Relaxed structures: InGa3As4

In InGa3As4, every As atom was replaced by N, P or Sb. Each began in the structure of InGa3As4, and the atoms and the lattice relaxed within its symmetry.

InGa3N4 (P3m1), relaxed in r2SCAN (VASP):
{"group": "P3m1", "cell": {"a": 3.272, "c": 21.471}, "sites": [["Ga", "1b", "1/3", "2/3", 0.5083], ["Ga", "1b", "1/3", "2/3", 0.7474], ["Ga", "1b", "1/3", "2/3", 0.9866], ["Ga", "1c", "2/3", "1/3", 0.3886], ["Ga", "1c", "2/3", "1/3", 0.6279], ["Ga", "1c", "2/3", "1/3", 0.867], ["In", "1b", "1/3", "2/3", 0.2583], ["In", "1c", "2/3", "1/3", 0.117], ["N", "1b", "1/3", "2/3", 0.0764], ["N", "1b", "1/3", "2/3", 0.3599], ["N", "1b", "1/3", "2/3", 0.5992], ["N", "1b", "1/3", "2/3", 0.8383], ["N", "1c", "2/3", "1/3", 0.217], ["N", "1c", "2/3", "1/3", 0.4795], ["N", "1c", "2/3", "1/3", 0.7187], ["N", "1c", "2/3", "1/3", 0.9579]]}

InGa3N4 (P3m1), relaxed in PBEsol (VASP):
{"group": "P3m1", "cell": {"a": 3.263, "c": 21.43}, "sites": [["Ga", "1b", "1/3", "2/3", 0.5081], ["Ga", "1b", "1/3", "2/3", 0.7475], ["Ga", "1b", "1/3", "2/3", 0.9867], ["Ga", "1c", "2/3", "1/3", 0.3884], ["Ga", "1c", "2/3", "1/3", 0.6278], ["Ga", "1c", "2/3", "1/3", 0.8672], ["In", "1b", "1/3", "2/3", 0.2584], ["In", "1c", "2/3", "1/3", 0.1173], ["N", "1b", "1/3", "2/3", 0.0764], ["N", "1b", "1/3", "2/3", 0.3598], ["N", "1b", "1/3", "2/3", 0.599], ["N", "1b", "1/3", "2/3", 0.8383], ["N", "1c", "2/3", "1/3", 0.217], ["N", "1c", "2/3", "1/3", 0.4794], ["N", "1c", "2/3", "1/3", 0.7187], ["N", "1c", "2/3", "1/3", 0.958]]}

InGa3P4 (P3m1), relaxed in r2SCAN (VASP):
{"group": "P3m1", "cell": {"a": 3.917, "c": 25.948}, "sites": [["Ga", "1b", "1/3", "2/3", 0.5058], ["Ga", "1b", "1/3", "2/3", 0.7483], ["Ga", "1b", "1/3", "2/3", 0.9906], ["Ga", "1c", "2/3", "1/3", 0.3845], ["Ga", "1c", "2/3", "1/3", 0.627], ["Ga", "1c", "2/3", "1/3", 0.8695], ["In", "1b", "1/3", "2/3", 0.2565], ["In", "1c", "2/3", "1/3", 0.1201], ["P", "1b", "1/3", "2/3", 0.0813], ["P", "1b", "1/3", "2/3", 0.3548], ["P", "1b", "1/3", "2/3", 0.5972], ["P", "1b", "1/3", "2/3", 0.8397], ["P", "1c", "2/3", "1/3", 0.2176], ["P", "1c", "2/3", "1/3", 0.4759], ["P", "1c", "2/3", "1/3", 0.7184], ["P", "1c", "2/3", "1/3", 0.9609]]}

InGa3P4 (P3m1), relaxed in PBEsol (VASP):
{"group": "P3m1", "cell": {"a": 3.907, "c": 25.86}, "sites": [["Ga", "1b", "1/3", "2/3", 0.5057], ["Ga", "1b", "1/3", "2/3", 0.7482], ["Ga", "1b", "1/3", "2/3", 0.9905], ["Ga", "1c", "2/3", "1/3", 0.3844], ["Ga", "1c", "2/3", "1/3", 0.6269], ["Ga", "1c", "2/3", "1/3", 0.8695], ["In", "1b", "1/3", "2/3", 0.2566], ["In", "1c", "2/3", "1/3", 0.1202], ["P", "1b", "1/3", "2/3", 0.0814], ["P", "1b", "1/3", "2/3", 0.3548], ["P", "1b", "1/3", "2/3", 0.5972], ["P", "1b", "1/3", "2/3", 0.8397], ["P", "1c", "2/3", "1/3", 0.2176], ["P", "1c", "2/3", "1/3", 0.4759], ["P", "1c", "2/3", "1/3", 0.7184], ["P", "1c", "2/3", "1/3", 0.961]]}

InGa3Sb4 (P3m1), relaxed in r2SCAN (VASP):
{"group": "P3m1", "cell": {"a": 4.399, "c": 29.113}, "sites": [["Ga", "1b", "1/3", "2/3", 0.5048], ["Ga", "1b", "1/3", "2/3", 0.7484], ["Ga", "1b", "1/3", "2/3", 0.9919], ["Ga", "1c", "2/3", "1/3", 0.3828], ["Ga", "1c", "2/3", "1/3", 0.6265], ["Ga", "1c", "2/3", "1/3", 0.8703], ["In", "1b", "1/3", "2/3", 0.2557], ["In", "1c", "2/3", "1/3", 0.1212], ["Sb", "1b", "1/3", "2/3", 0.0834], ["Sb", "1b", "1/3", "2/3", 0.353], ["Sb", "1b", "1/3", "2/3", 0.5966], ["Sb", "1b", "1/3", "2/3", 0.8403], ["Sb", "1c", "2/3", "1/3", 0.2179], ["Sb", "1c", "2/3", "1/3", 0.4747], ["Sb", "1c", "2/3", "1/3", 0.7184], ["Sb", "1c", "2/3", "1/3", 0.9622]]}

InGa3Sb4 (P3m1), relaxed in PBEsol (VASP):
{"group": "P3m1", "cell": {"a": 4.382, "c": 28.932}, "sites": [["Ga", "1b", "1/3", "2/3", 0.5048], ["Ga", "1b", "1/3", "2/3", 0.748], ["Ga", "1b", "1/3", "2/3", 0.9915], ["Ga", "1c", "2/3", "1/3", 0.383], ["Ga", "1c", "2/3", "1/3", 0.6265], ["Ga", "1c", "2/3", "1/3", 0.8698], ["In", "1b", "1/3", "2/3", 0.2561], ["In", "1c", "2/3", "1/3", 0.1212], ["Sb", "1b", "1/3", "2/3", 0.0833], ["Sb", "1b", "1/3", "2/3", 0.3533], ["Sb", "1b", "1/3", "2/3", 0.5968], ["Sb", "1b", "1/3", "2/3", 0.8401], ["Sb", "1c", "2/3", "1/3", 0.218], ["Sb", "1c", "2/3", "1/3", 0.475], ["Sb", "1c", "2/3", "1/3", 0.7185], ["Sb", "1c", "2/3", "1/3", 0.962]]}

InGa3P4 (P3m1), held on the lattice of InGa3As4, relaxed in r2SCAN (VASP):
{"group": "P3m1", "cell": {"a": 4.072, "c": 26.95}, "sites": [["Ga", "1b", "1/3", "2/3", 0.5056], ["Ga", "1b", "1/3", "2/3", 0.7485], ["Ga", "1b", "1/3", "2/3", 0.9914], ["Ga", "1c", "2/3", "1/3", 0.3841], ["Ga", "1c", "2/3", "1/3", 0.627], ["Ga", "1c", "2/3", "1/3", 0.87], ["In", "1b", "1/3", "2/3", 0.2552], ["In", "1c", "2/3", "1/3", 0.1195], ["P", "1b", "1/3", "2/3", 0.0823], ["P", "1b", "1/3", "2/3", 0.3542], ["P", "1b", "1/3", "2/3", 0.597], ["P", "1b", "1/3", "2/3", 0.8399], ["P", "1c", "2/3", "1/3", 0.2178], ["P", "1c", "2/3", "1/3", 0.4756], ["P", "1c", "2/3", "1/3", 0.7185], ["P", "1c", "2/3", "1/3", 0.9614]]}

InGa3P4 (P3m1), held on the lattice of InGa3As4, relaxed in PBEsol (VASP):
{"group": "P3m1", "cell": {"a": 4.063, "c": 26.897}, "sites": [["Ga", "1b", "1/3", "2/3", 0.5055], ["Ga", "1b", "1/3", "2/3", 0.7485], ["Ga", "1b", "1/3", "2/3", 0.9914], ["Ga", "1c", "2/3", "1/3", 0.384], ["Ga", "1c", "2/3", "1/3", 0.627], ["Ga", "1c", "2/3", "1/3", 0.87], ["In", "1b", "1/3", "2/3", 0.2552], ["In", "1c", "2/3", "1/3", 0.1197], ["P", "1b", "1/3", "2/3", 0.0824], ["P", "1b", "1/3", "2/3", 0.354], ["P", "1b", "1/3", "2/3", 0.597], ["P", "1b", "1/3", "2/3", 0.84], ["P", "1c", "2/3", "1/3", 0.2178], ["P", "1c", "2/3", "1/3", 0.4755], ["P", "1c", "2/3", "1/3", 0.7185], ["P", "1c", "2/3", "1/3", 0.9615]]}
